Relaxed structures: HfTe2

In HfTe2, a fraction x of the Hf atoms was replaced by Nb. Every composition used one cell of 9 atoms with 3 of these sites, and the atoms and the lattice relaxed.

HfTe2 (P-3m1), relaxed in vdW-DF3-opt2 (Quantum ESPRESSO):
{"group": "P-3m1", "cell": {"a": 3.943, "c": 6.682}, "sites": [["Hf", "1a", 0, 0, 0], ["Te", "2d", "1/3", "2/3", 0.7357]]}

HfTe2 (P-3m1), relaxed in vdW-DF-cx (SIESTA):
{"group": "P-3m1", "cell": {"a": 3.907, "c": 6.606}, "sites": [["Hf", "1a", 0, 0, 0], ["Te", "2d", "1/3", "2/3", 0.7307]]}

Hf2NbTe6 (P-31m), relaxed in r2SCAN+D3(BJ) (our DFT code):
{"group": "P-31m", "cell": {"a": 6.689, "c": 6.769}, "sites": [["Hf", "2c", "1/3", "2/3", 0], ["Nb", "1a", 0, 0, 0], ["Te", "6k", 0, 0.329, 0.2624]]}

Hf2NbTe6 (P-31m), relaxed in rVV10 (our DFT code):
{"group": "P-31m", "cell": {"a": 6.776, "c": 6.774}, "sites": [["Hf", "2c", "1/3", "2/3", 0], ["Nb", "1a", 0, 0, 0], ["Te", "6k", 0, 0.3291, 0.2664]]}

Hf2NbTe6 (P-31m), relaxed in vdW-DF3-opt2 (Quantum ESPRESSO):
{"group": "P-31m", "cell": {"a": 6.654, "c": 6.691}, "sites": [["Hf", "2c", "1/3", "2/3", 0], ["Nb", "1a", 0, 0, 0], ["Te", "6k", 0, 0.329, 0.2684]]}

Hf2NbTe6 (P-31m), relaxed in HSE06+D3(BJ) (our DFT code):
{"group": "P-31m", "cell": {"a": 6.51, "c": 6.423}, "sites": [["Hf", "2c", "1/3", "2/3", 0], ["Nb", "1a", 0, 0, 0], ["Te", "6k", 0, 0.3281, 0.2794]]}

Hf2NbTe6 (P-31m), relaxed in vdW-DF-cx (SIESTA):
{"group": "P-31m", "cell": {"a": 6.603, "c": 6.613}, "sites": [["Hf", "2c", "1/3", "2/3", 0], ["Nb", "1a", 0, 0, 0], ["Te", "6k", 0, 0.3291, 0.7266]]}

HfNb2Te6 (P-31m), relaxed in r2SCAN+D3(BJ) (our DFT code):
{"group": "P-31m", "cell": {"a": 6.518, "c": 6.81}, "sites": [["Hf", "1a", 0, 0, 0], ["Nb", "2c", "1/3", "2/3", 0], ["Te", "6k", 0, 0.3373, 0.2645]]}

HfNb2Te6 (P-31m), relaxed in rVV10 (our DFT code):
{"group": "P-31m", "cell": {"a": 6.609, "c": 6.859}, "sites": [["Hf", "1a", 0, 0, 0], ["Nb", "2c", "1/3", "2/3", 0], ["Te", "6k", 0, 0.3372, 0.2672]]}

HfNb2Te6 (P-31m), relaxed in HSE06+D3(BJ) (our DFT code):
{"group": "P-31m", "cell": {"a": 6.333, "c": 6.433}, "sites": [["Hf", "1a", 0, 0, 0], ["Nb", "2c", "1/3", "2/3", 0], ["Te", "6k", 0, 0.3378, 0.7179]]}

HfNb2Te6 (P-31m), relaxed in vdW-DF-cx (SIESTA):
{"group": "P-31m", "cell": {"a": 6.465, "c": 6.686}, "sites": [["Hf", "1a", 0, 0, 0], ["Nb", "2c", "1/3", "2/3", 0], ["Te", "6k", 0, 0.3369, 0.2736]]}

NbTe2 (P-3m1), relaxed in vdW-DF-cx (SIESTA):
{"group": "P-3m1", "cell": {"a": 3.669, "c": 6.753}, "sites": [["Nb", "1a", 0, 0, 0], ["Te", "2d", "1/3", "2/3", 0.7276]]}
